Relaxed structures: Fe3Te8

In Fe3Te8, one Fe atom in 9 was replaced by V or Ni. All runs used one cell of 33 atoms, in which the atoms and the lattice relaxed.

V substituting for Fe in Fe3Te8 (R-3), 1 in 9, spin-polarized, relaxed in r2SCAN:
{"group": "P-1", "cell": {"a": 9.249, "b": 9.258, "c": 11.089, "alpha": 89.97, "beta": 89.86, "gamma": 60.23}, "sites": [["Fe", "1a", 0, 0, 0], ["Fe", "1d", 0.5, 0, 0], ["Fe", "2i", 0.1669, 0.6671, 0.6647], ["Fe", "2i", 0.3321, 0.8354, 0.3344], ["Fe", "2i", 0.3346, 0.3329, 0.3345], ["Te", "2i", 0.0926, 0.5753, 0.4585], ["Te", "2i", 0.0939, 0.8335, 0.2072], ["Te", "2i", 0.1667, 0.1669, 0.2987], ["Te", "2i", 0.1675, 0.9081, 0.54], ["Te", "2i", 0.1703, 0.4232, 0.786], ["Te", "2i", 0.1706, 0.1581, 0.0382], ["Te", "2i", 0.2369, 0.7592, 0.872], ["Te", "2i", 0.2529, 0.4989, 0.13], ["Te", "2i", 0.4266, 0.9074, 0.7943], ["Te", "2i", 0.4267, 0.1668, 0.5394], ["Te", "2i", 0.4992, 0.5001, 0.6291], ["Te", "2i", 0.4995, 0.7602, 0.1294], ["V", "1c", 0, 0.5, 0]]}

V substituting for Fe in Fe3Te8 (R-3), 1 in 9, spin-polarized, relaxed in PBEsol:
{"group": "P-1", "cell": {"a": 9.0, "b": 9.016, "c": 10.545, "alpha": 89.95, "beta": 89.78, "gamma": 60.44}, "sites": [["Fe", "1a", 0, 0, 0], ["Fe", "1d", 0.5, 0, 0], ["Fe", "2i", 0.166, 0.6679, 0.6637], ["Fe", "2i", 0.3324, 0.8353, 0.3345], ["Fe", "2i", 0.3356, 0.3315, 0.3365], ["Te", "2i", 0.0938, 0.8382, 0.2119], ["Te", "2i", 0.0986, 0.5745, 0.4519], ["Te", "2i", 0.1654, 0.4243, 0.7764], ["Te", "2i", 0.1672, 0.1663, 0.3028], ["Te", "2i", 0.172, 0.9034, 0.5446], ["Te", "2i", 0.1737, 0.1549, 0.0315], ["Te", "2i", 0.2323, 0.7574, 0.8768], ["Te", "2i", 0.2561, 0.4924, 0.1242], ["Te", "2i", 0.4269, 0.1718, 0.5452], ["Te", "2i", 0.4308, 0.9074, 0.7882], ["Te", "2i", 0.495, 0.7637, 0.1247], ["Te", "2i", 0.4986, 0.5006, 0.634], ["V", "1c", 0, 0.5, 0]]}

Ni substituting for Fe in Fe3Te8 (R-3), 1 in 9, spin-polarized, relaxed in r2SCAN:
{"group": "P-1", "cell": {"a": 9.212, "b": 9.221, "c": 11.022, "alpha": 89.94, "beta": 89.97, "gamma": 60.1}, "sites": [["Fe", "1g", 0, 0.5, 0.5], ["Fe", "1h", 0.5, 0.5, 0.5], ["Fe", "2i", 0.1666, 0.6667, 0.1668], ["Fe", "2i", 0.1675, 0.1665, 0.1674], ["Fe", "2i", 0.3339, 0.8334, 0.833], ["Ni", "1f", 0.5, 0, 0.5], ["Te", "2i", 0.0003, 0.0002, 0.868], ["Te", "2i", 0.0026, 0.2568, 0.3737], ["Te", "2i", 0.0749, 0.3347, 0.7073], ["Te", "2i", 0.0758, 0.5932, 0.9599], ["Te", "2i", 0.2574, 0.7413, 0.374], ["Te", "2i", 0.2589, 0.9979, 0.627], ["Te", "2i", 0.3308, 0.0756, 0.9606], ["Te", "2i", 0.3309, 0.338, 0.465], ["Te", "2i", 0.3334, 0.3334, 0.2022], ["Te", "2i", 0.3354, 0.5917, 0.7075], ["Te", "2i", 0.4077, 0.6688, 0.0409], ["Te", "2i", 0.4095, 0.9273, 0.2932]]}

Ni substituting for Fe in Fe3Te8 (R-3), 1 in 9, spin-polarized, relaxed in PBEsol:
{"group": "P-1", "cell": {"a": 8.947, "b": 8.951, "c": 10.535, "alpha": 89.87, "beta": 89.94, "gamma": 60.1}, "sites": [["Fe", "1a", 0, 0, 0], ["Fe", "1d", 0.5, 0, 0], ["Fe", "2i", 0.1677, 0.6649, 0.668], ["Fe", "2i", 0.3319, 0.334, 0.3333], ["Fe", "2i", 0.3321, 0.8333, 0.3334], ["Ni", "1c", 0, 0.5, 0], ["Te", "2i", 0.0885, 0.839, 0.2131], ["Te", "2i", 0.0968, 0.5777, 0.4548], ["Te", "2i", 0.1615, 0.4237, 0.7798], ["Te", "2i", 0.1657, 0.1672, 0.3025], ["Te", "2i", 0.1711, 0.1591, 0.0313], ["Te", "2i", 0.1738, 0.902, 0.5448], ["Te", "2i", 0.2372, 0.7558, 0.8785], ["Te", "2i", 0.2471, 0.4915, 0.1233], ["Te", "2i", 0.4236, 0.1743, 0.5459], ["Te", "2i", 0.4307, 0.9099, 0.7869], ["Te", "2i", 0.4937, 0.7612, 0.1217], ["Te", "2i", 0.4992, 0.5003, 0.3645]]}
